Relaxed structures: W3MoS6Se2

One point defect at a time was put into W3MoS6Se2: Se-on-S antisite (site 3 of 3); W vacancy (next to 6 S). The perfect cell has 36 atoms. Its lattice was held, and the atoms relaxed.

A neutral Se-on-S antisite (site 3 of 3) in W3MoS6Se2 (P-6m2), 36-atom cell, relaxed in r2SCAN+rVV10:
{"group": "P31m", "cell": {"a": 5.547, "c": 25.278}, "sites": [["Mo", "3c", 0, 0.6631, 0.5017], ["S", "1a", 0, 0, 0.061], ["S", "1a", 0, 0, 0.5618], ["S", "1a", 0, 0, 0.9383], ["S", "2b", "1/3", "2/3", 0.061], ["S", "2b", "1/3", "2/3", 0.4406], ["S", "2b", "1/3", "2/3", 0.5632], ["S", "2b", "1/3", "2/3", 0.9383], ["S", "3c", 0, 0.6666, 0.8161], ["S", "3c", 0, 0.6669, 0.1833], ["Se", "1a", 0, 0, 0.4345], ["Se", "3c", 0, 0.666, 0.3118], ["Se", "3c", 0, 0.6668, 0.6875], ["W", "1a", 0, 0, 0.2443], ["W", "1a", 0, 0, 0.7551], ["W", "2b", "1/3", "2/3", 0.2441], ["W", "2b", "1/3", "2/3", 0.7551], ["W", "3c", 0, "2/3", 0.9997]]}

A neutral Se-on-S antisite (site 3 of 3) in W3MoS6Se2 (P-6m2), 36-atom cell, relaxed in rVV10:
{"group": "P31m", "cell": {"a": 5.625, "c": 25.278}, "sites": [["Mo", "3c", 0, 0.6629, 0.5019], ["S", "1a", 0, 0, 0.0618], ["S", "1a", 0, 0, 0.5626], ["S", "1a", 0, 0, 0.9374], ["S", "2b", "1/3", "2/3", 0.0619], ["S", "2b", "1/3", "2/3", 0.4399], ["S", "2b", "1/3", "2/3", 0.5642], ["S", "2b", "1/3", "2/3", 0.9374], ["S", "3c", 0, 0.6666, 0.8173], ["S", "3c", 0, 0.6669, 0.182], ["Se", "1a", 0, 0, 0.4334], ["Se", "3c", 0, 0.6659, 0.3127], ["Se", "3c", 0, 0.6668, 0.6866], ["W", "1a", 0, 0, 0.2439], ["W", "1a", 0, 0, 0.7556], ["W", "2b", "1/3", "2/3", 0.2437], ["W", "2b", "1/3", "2/3", 0.7555], ["W", "3c", 0, "2/3", 0.9996]]}

A neutral W vacancy (next to 6 S) in W3MoS6Se2 (P-6m2), 36-atom cell, relaxed in r2SCAN+rVV10:
{"group": "P321", "cell": {"a": 5.547, "c": 25.278}, "sites": [["Mo", "1b", 0, 0, 0.5], ["Mo", "2d", "1/3", "2/3", 0.5], ["S", "2c", 0, 0, 0.1833], ["S", "2d", "1/3", "2/3", 0.1835], ["S", "2d", "1/3", "2/3", 0.8168], ["S", "6g", 0, 0.3333, 0.5612], ["S", "6g", 0.0149, 0.3522, 0.0597], ["Se", "2c", 0, 0, 0.312], ["Se", "2d", "1/3", "2/3", 0.312], ["Se", "2d", "1/3", "2/3", 0.688], ["W", "2d", "1/3", "2/3", 0.9874], ["W", "6g", 0.0001, 0.3334, 0.7557]]}

A neutral W vacancy (next to 6 S) in W3MoS6Se2 (P-6m2), 36-atom cell, relaxed in rVV10:
{"group": "P321", "cell": {"a": 5.625, "c": 25.278}, "sites": [["Mo", "1b", 0, 0, 0.5], ["Mo", "2d", "1/3", "2/3", 0.5], ["S", "2c", 0, 0, 0.1823], ["S", "2d", "1/3", "2/3", 0.1826], ["S", "2d", "1/3", "2/3", 0.8177], ["S", "6g", 0, 0.3333, 0.562], ["S", "6g", 0.0149, 0.3512, 0.0605], ["Se", "2c", 0, 0, 0.3132], ["Se", "2d", "1/3", "2/3", 0.3132], ["Se", "2d", "1/3", "2/3", 0.6868], ["W", "2d", "1/3", "2/3", 0.9868], ["W", "6g", 0.0001, 0.3333, 0.7558]]}
